Relaxed structures: Pd4Au2Cu5

Films of Pd4Au2Cu5 with (100) faces were cut to different thicknesses. Each has the bulk's composition, and bare surfaces. Indices refer to the conventional cell of the ordered crystal (C2/m). The in-plane lattice was held at the bulk's, and all atoms relaxed.

Pd4Au2Cu5 (C2/m), relaxed in r2SCAN+SOC:
{"group": "C2/m", "cell": {"a": 13.499, "b": 3.868, "c": 6.15, "beta": 107.94}, "sites": [["Au", "4i", 0.0929, 0, 0.4497], ["Cu", "2a", 0, 0, 0], ["Cu", "4i", 0.0466, 0.5, 0.7259], ["Cu", "4i", 0.2272, 0.5, 0.642], ["Pd", "4i", 0.1334, 0.5, 0.1767], ["Pd", "4i", 0.1778, 0, 0.9073]]}

The (100) surface of Pd4Au2Cu5 (C2/m), 6.4 Å film, relaxed in r2SCAN:
11
Lattice="3.8718 0 0 0 6.1603 0 0 0 18.8159" pbc="T T F"
Cu 0 5.249 6.755
Pd 1.936 0.756 7.174
Pd 0 2.577 7.639
Au 1.936 4.404 8.16
Cu 0 0.263 8.903
Cu 1.936 2.062 9.408
Cu 0 3.861 9.913
Au 1.936 5.881 10.655
Pd 0 1.547 11.177
Pd 1.936 3.367 11.642
Cu 0 5.035 12.061

The (100) surface of Pd4Au2Cu5 (C2/m), 6.4 Å film, relaxed in PBEsol:
11
Lattice="3.8395 0 0 0 6.1031 0 0 0 18.8159" pbc="T T F"
Cu 0 5.195 6.745
Pd 1.92 0.761 7.178
Pd 0 2.56 7.644
Au 1.92 4.373 8.17
Cu 0 0.251 8.897
Cu 1.92 2.043 9.408
Cu 0 3.835 9.919
Au 1.92 5.816 10.646
Pd 0 1.526 11.172
Pd 1.92 3.325 11.638
Cu 0 4.994 12.071

The (100) surface of Pd4Au2Cu5 (C2/m), 6.4 Å film, relaxed in r2SCAN+SOC:
11
Lattice="3.8681 0 0 0 6.15 0 0 0 18.8159" pbc="T T F"
Cu 0 5.224 6.754
Pd 1.934 0.752 7.17
Pd 0 2.576 7.64
Au 1.934 4.399 8.168
Cu 0 0.257 8.899
Cu 1.934 2.059 9.408
Cu 0 3.86 9.917
Au 1.934 5.868 10.648
Pd 0 1.541 11.176
Pd 1.934 3.365 11.646
Cu 0 5.043 12.062

The (100) surface of Pd4Au2Cu5 (C2/m), 12.8 Å film, relaxed in r2SCAN+SOC:
22
Lattice="3.8681 0 0 0 6.15 0 0 0 25.2157" pbc="T T F"
Cu 0 5.191 6.706
Pd 1.934 0.741 7.134
Pd 0 2.575 7.677
Au 1.934 4.406 8.164
Cu 0 0.233 8.843
Cu 1.934 2.057 9.386
Cu 0 3.92 9.97
Au 1.934 5.816 10.591
Pd 0 1.514 11.134
Pd 1.934 3.358 11.671
Cu 0 5.187 12.301
Cu 1.934 0.989 12.915
Pd 0 2.818 13.545
Pd 1.934 4.662 14.082
Au 0 0.359 14.624
Cu 1.934 2.255 15.246
Cu 0 4.119 15.83
Cu 1.934 5.943 16.373
Au 0 1.77 17.052
Pd 1.934 3.6 17.539
Pd 0 5.434 18.082
Cu 1.934 0.985 18.509

The (100) surface of Pd4Au2Cu5 (C2/m), 19.2 Å film, relaxed in r2SCAN:
33
Lattice="3.8718 0 0 0 6.1603 0 0 0 31.6156" pbc="T T F"
Cu 0 5.207 6.699
Pd 1.936 0.735 7.136
Pd 0 2.559 7.67
Au 1.936 4.389 8.137
Cu 0 0.222 8.839
Cu 1.936 2.048 9.383
Cu 0 3.905 9.96
Au 1.936 5.805 10.579
Pd 0 1.498 11.127
Pd 1.936 3.346 11.668
Cu 0 5.176 12.295
Cu 1.936 0.975 12.894
Pd 0 2.813 13.53
Pd 1.936 4.653 14.093
Au 0 0.344 14.61
Cu 1.936 2.246 15.21
Cu 0 4.124 15.808
Cu 1.936 6.002 16.406
Au 0 1.743 17.006
Pd 1.936 3.594 17.523
Pd 0 5.435 18.086
Cu 1.936 1.113 18.722
Cu 0 3.072 19.321
Pd 1.936 4.902 19.948
Pd 0 0.589 20.489
Au 1.936 2.443 21.037
Cu 0 4.343 21.655
Cu 1.936 0.039 22.232
Cu 0 1.866 22.776
Au 1.936 3.859 23.478
Pd 0 5.689 23.946
Pd 1.936 1.352 24.48
Cu 0 3.041 24.917

The (100) surface of Pd4Au2Cu5 (C2/m), 19.2 Å film, relaxed in PBEsol:
33
Lattice="3.8395 0 0 0 6.1031 0 0 0 31.6156" pbc="T T F"
Cu 0 5.22 6.712
Pd 1.92 0.801 7.163
Pd 0 2.6 7.685
Au 1.92 4.414 8.158
Cu 0 0.274 8.857
Cu 1.92 2.087 9.404
Cu 0 3.918 9.976
Au 1.92 5.79 10.587
Pd 0 1.527 11.141
Pd 1.92 3.354 11.687
Cu 0 5.168 12.305
Cu 1.92 0.985 12.899
Pd 0 2.809 13.528
Pd 1.92 4.626 14.095
Au 0 0.359 14.614
Cu 1.92 2.233 15.211
Cu 0 4.086 15.808
Cu 1.92 5.939 16.404
Au 0 1.709 17.001
Pd 1.92 3.545 17.521
Pd 0 5.362 18.088
Cu 1.92 1.083 18.717
Cu 0 3.003 19.31
Pd 1.92 4.818 19.928
Pd 0 0.541 20.474
Au 1.92 2.381 21.029
Cu 0 4.253 21.64
Cu 1.92 6.084 22.212
Cu 0 1.795 22.759
Au 1.92 3.757 23.457
Pd 0 5.571 23.931
Pd 1.92 1.268 24.452
Cu 0 2.951 24.903

The (100) surface of Pd4Au2Cu5 (C2/m), 19.2 Å film, relaxed in r2SCAN+SOC:
33
Lattice="3.8681 0 0 0 6.15 0 0 0 31.6156" pbc="T T F"
Cu 0 5.182 6.701
Pd 1.934 0.732 7.131
Pd 0 2.56 7.666
Au 1.934 4.388 8.149
Cu 0 0.22 8.837
Cu 1.934 2.046 9.38
Cu 0 3.906 9.96
Au 1.934 5.799 10.578
Pd 0 1.498 11.124
Pd 1.934 3.345 11.667
Cu 0 5.175 12.296
Cu 1.934 0.969 12.894
Pd 0 2.807 13.529
Pd 1.934 4.647 14.094
Au 0 0.345 14.614
Cu 1.934 2.238 15.21
Cu 0 4.117 15.808
Cu 1.934 5.996 16.405
Au 0 1.739 17.002
Pd 1.934 3.587 17.522
Pd 0 5.427 18.087
Cu 1.934 1.116 18.722
Cu 0 3.059 19.32
Pd 1.934 4.889 19.948
Pd 0 0.586 20.491
Au 1.934 2.436 21.037
Cu 0 4.328 21.655
Cu 1.934 0.038 22.235
Cu 0 1.865 22.779
Au 1.934 3.846 23.467
Pd 0 5.674 23.949
Pd 1.934 1.352 24.484
Cu 0 3.052 24.915
